Relaxed structures: TaNb2W4Al

In TaNb2W4Al, every Nb atom was replaced by Ti, Zr or Mo. Each began in the structure of TaNb2W4Al, and the atoms and the lattice relaxed within its symmetry.

TaTi2W4Al (P4/mmm), relaxed in PBE (VASP):
{"group": "P4/mmm", "cell": {"a": 4.557, "c": 6.26}, "sites": [["Al", "1a", 0, 0, 0], ["Ta", "1d", 0.5, 0.5, 0.5], ["Ti", "1b", 0, 0, 0.5], ["Ti", "1c", 0.5, 0.5, 0], ["W", "4i", 0, 0.5, 0.2545]]}

TaZr2W4Al (P4/mmm), relaxed in PBE (VASP):
{"group": "P4/mmm", "cell": {"a": 4.662, "c": 6.493}, "sites": [["Al", "1a", 0, 0, 0], ["Ta", "1d", 0.5, 0.5, 0.5], ["W", "4i", 0, 0.5, 0.261], ["Zr", "1b", 0, 0, 0.5], ["Zr", "1c", 0.5, 0.5, 0]]}

TaMo2W4Al (P4/mmm), relaxed in PBE (VASP):
{"group": "P4/mmm", "cell": {"a": 4.5, "c": 6.383}, "sites": [["Al", "1a", 0, 0, 0], ["Mo", "1b", 0, 0, 0.5], ["Mo", "1c", 0.5, 0.5, 0], ["Ta", "1d", 0.5, 0.5, 0.5], ["W", "4i", 0, 0.5, 0.2528]]}

TaZr2W4Al (P4/mmm), held on the lattice of TaNb2W4Al, relaxed in r2SCAN (VASP):
{"group": "P4/mmm", "cell": {"a": 4.573, "c": 6.353}, "sites": [["Al", "1a", 0, 0, 0], ["Ta", "1d", 0.5, 0.5, 0.5], ["W", "4i", 0, 0.5, 0.2588], ["Zr", "1b", 0, 0, 0.5], ["Zr", "1c", 0.5, 0.5, 0]]}

TaZr2W4Al (P4/mmm), held on the lattice of TaNb2W4Al, relaxed in PBE (VASP):
{"group": "P4/mmm", "cell": {"a": 4.582, "c": 6.394}, "sites": [["Al", "1a", 0, 0, 0], ["Ta", "1d", 0.5, 0.5, 0.5], ["W", "4i", 0, 0.5, 0.2586], ["Zr", "1b", 0, 0, 0.5], ["Zr", "1c", 0.5, 0.5, 0]]}
